Relaxed structures: TiNb2WC2

In TiNb2WC2, one C atom in 8 (next to 5 Nb and 1 Ti) was replaced by N, O or Si. All runs used one cell of 24 atoms, in which the atoms and the lattice relaxed.

TiNb2WC2 (Pm), relaxed in r2SCAN:
{"group": "Pm", "cell": {"a": 4.868, "b": 3.07, "c": 10.692, "beta": 90.22}, "sites": [["C", "1a", 0.5051, 0, 0.879], ["C", "1a", 0.9868, 0, 0.3703], ["C", "1b", 0.0028, 0.5, 0.6206], ["C", "1b", 0.4988, 0.5, 0.13], ["Nb", "1a", 0.2662, 0, 0.7014], ["Nb", "1b", 0.2484, 0.5, 0.9623], ["Nb", "1b", 0.2555, 0.5, 0.4506], ["Nb", "1b", 0.7564, 0.5, 0.7964], ["Ti", "1a", 0.2449, 0, 0.2053], ["Ti", "1a", 0.7427, 0, 0.0474], ["W", "1a", 0.7567, 0, 0.5413], ["W", "1b", 0.7358, 0.5, 0.2955]]}

TiNb2WC2 (Pm), relaxed in PBEsol:
{"group": "Pm", "cell": {"a": 4.842, "b": 3.053, "c": 10.599, "beta": 90.02}, "sites": [["C", "1a", 0.502, 0, 0.8789], ["C", "1a", 0.9901, 0, 0.3702], ["C", "1b", 0.0022, 0.5, 0.6211], ["C", "1b", 0.4996, 0.5, 0.1299], ["Nb", "1a", 0.2638, 0, 0.7021], ["Nb", "1b", 0.2471, 0.5, 0.9634], ["Nb", "1b", 0.256, 0.5, 0.4513], ["Nb", "1b", 0.7539, 0.5, 0.7958], ["Ti", "1a", 0.2469, 0, 0.2059], ["Ti", "1a", 0.7416, 0, 0.0465], ["W", "1a", 0.7567, 0, 0.5406], ["W", "1b", 0.74, 0.5, 0.2944]]}

N substituting for C (next to 5 Nb and 1 Ti) in TiNb2WC2 (Pm), 1 in 8, relaxed in r2SCAN:
24
Lattice="-4.8581 -3.0638 0.0228 4.8581 -3.0638 -0.0228 -0.0503 3.0638 10.6726" pbc="T T T"
Nb -1.211 -4.6 0.426
Nb -1.211 -1.528 0.426
N -2.484 -3.064 1.283
C 2.38 -3.064 1.275
Nb 1.169 -4.604 2.174
Nb 1.169 -1.523 2.174
Nb -1.313 -3.064 3.169
Nb -1.314 0 3.189
C -0.035 -4.591 4.044
C -0.035 -1.536 4.044
W 1.161 -3.064 4.887
W 1.161 0 4.893
Nb 3.591 -1.529 5.839
Nb -1.267 -1.534 5.862
C 0.036 -3.064 6.721
C 0.033 0 6.718
W -3.601 -1.532 7.536
W 1.257 -1.532 7.513
Ti -1.219 0 8.485
Ti 3.648 0 8.479
C -2.458 -1.528 9.307
C 2.4 -1.535 9.284
Ti -3.654 0 10.191
Ti 1.194 0 10.152

N substituting for C (next to 5 Nb and 1 Ti) in TiNb2WC2 (Pm), 1 in 8, relaxed in PBEsol:
24
Lattice="-4.8328 -3.0465 0.0149 4.8328 -3.0465 -0.0149 -0.033 3.0465 10.5871" pbc="T T T"
Nb -1.203 -4.573 0.413
Nb -1.203 -1.52 0.413
N -2.458 -3.047 1.275
C 2.38 -3.047 1.272
Nb 1.174 -4.579 2.161
Nb 1.174 -1.514 2.161
Nb -1.293 -3.047 3.136
Nb -1.295 0 3.158
C -0.027 -4.566 4.006
C -0.027 -1.527 4.006
W 1.162 -3.047 4.854
W 1.162 0 4.859
Nb -1.251 -1.526 5.808
Nb 3.582 -1.521 5.794
C 0.035 -3.047 6.669
C 0.032 0 6.666
W -3.583 -1.523 7.477
W 1.25 -1.523 7.462
Ti -1.204 0 8.412
Ti 3.639 0 8.416
C -2.433 -1.521 9.228
C 2.4 -1.526 9.213
Ti -3.613 0 10.11
Ti 1.207 0 10.078

O substituting for C (next to 5 Nb and 1 Ti) in TiNb2WC2 (Pm), 1 in 8, relaxed in r2SCAN:
24
Lattice="-4.8587 -3.0621 0.0322 4.8587 -3.0621 -0.0322 -0.0707 3.0621 10.6652" pbc="T T T"
Nb -1.187 -4.626 0.423
Nb -1.187 -1.498 0.423
O -2.514 -3.062 1.265
C 2.37 -3.062 1.263
Nb 1.15 -4.587 2.192
Nb 1.15 -1.538 2.192
Nb -1.32 -3.062 3.176
Nb -1.328 0 3.187
C -0.047 -4.589 4.045
C -0.047 -1.535 4.045
W 1.15 -3.062 4.884
W 1.152 0 4.891
Nb 3.578 -1.529 5.826
Nb -1.28 -1.533 5.858
C 0.023 -3.062 6.713
C 0.02 0 6.713
W -3.613 -1.531 7.539
W 1.246 -1.531 7.507
Ti -1.226 0 8.482
Ti 3.642 0 8.467
C -2.466 -1.525 9.311
C 2.392 -1.538 9.279
Ti 1.181 0 10.136
Ti -3.686 0 10.165

O substituting for C (next to 5 Nb and 1 Ti) in TiNb2WC2 (Pm), 1 in 8, relaxed in PBEsol:
24
Lattice="-4.8325 -3.0447 0.0271 4.8325 -3.0447 -0.0271 -0.0598 3.0447 10.587" pbc="T T T"
Nb -1.185 -4.598 0.416
Nb -1.185 -1.492 0.416
O -2.494 -3.045 1.262
C 2.365 -3.045 1.26
Nb 1.152 -4.562 2.177
Nb 1.152 -1.527 2.177
Nb -1.303 -3.045 3.146
Nb -1.313 0 3.161
C -0.041 -4.564 4.009
C -0.041 -1.526 4.009
W 1.149 -3.045 4.853
W 1.151 0 4.86
Nb -1.265 -1.524 5.809
Nb 3.568 -1.52 5.782
C 0.02 -3.045 6.668
C 0.017 0 6.666
W -3.594 -1.523 7.484
W 1.238 -1.522 7.457
Ti -1.214 0 8.415
Ti 3.629 0 8.41
C -2.446 -1.517 9.239
C 2.387 -1.528 9.212
Ti -3.65 0 10.091
Ti 1.185 0 10.066

Si substituting for C (next to 5 Nb and 1 Ti) in TiNb2WC2 (Pm), 1 in 8, relaxed in r2SCAN:
24
Lattice="-4.8897 -3.1214 0.0234 4.8897 -3.1214 -0.0234 -0.051 3.1214 10.868" pbc="T T T"
Nb -1.151 -4.789 0.322
Nb -1.151 -1.454 0.322
C 2.442 -3.121 1.295
Si -2.492 -3.121 1.353
Nb 1.079 -4.538 2.274
Nb 1.079 -1.705 2.274
Nb -1.342 0 3.271
Nb -1.298 -3.121 3.459
C -0.038 -4.714 4.18
C -0.038 -1.528 4.18
W 1.159 -3.121 5.03
W 1.145 0 5.012
Nb 3.615 -1.573 5.985
Nb -1.274 -1.548 6.009
C 0.031 -3.121 6.838
C 0.045 0 6.848
W 1.262 -1.556 7.633
W -3.628 -1.565 7.657
Ti 3.636 0 8.546
Ti -1.218 0 8.625
C -2.463 -1.571 9.422
C 2.427 -1.551 9.399
Ti -3.694 0 10.154
Ti 1.255 0 10.328

Si substituting for C (next to 5 Nb and 1 Ti) in TiNb2WC2 (Pm), 1 in 8, relaxed in PBEsol:
24
Lattice="-4.861 -3.1002 0.0195 4.861 -3.1002 -0.0195 -0.0425 3.1002 10.792" pbc="T T T"
Nb -1.134 -4.766 0.308
Nb -1.134 -1.435 0.308
Si -2.47 -3.1 1.326
C 2.436 -3.1 1.295
Nb 1.076 -4.507 2.268
Nb 1.076 -1.694 2.268
Nb -1.325 0 3.246
Nb -1.291 -3.1 3.43
C -0.036 -4.678 4.149
C -0.036 -1.522 4.149
W 1.155 -3.1 5.001
W 1.144 0 4.983
Nb 3.599 -1.561 5.942
Nb -1.261 -1.539 5.961
C 0.027 -3.1 6.793
C 0.036 0 6.802
W -3.615 -1.557 7.61
W 1.246 -1.543 7.59
Ti 3.617 0 8.485
Ti -1.205 0 8.563
C 2.423 -1.541 9.336
C -2.438 -1.56 9.355
Ti -3.666 0 10.072
Ti 1.266 0 10.265
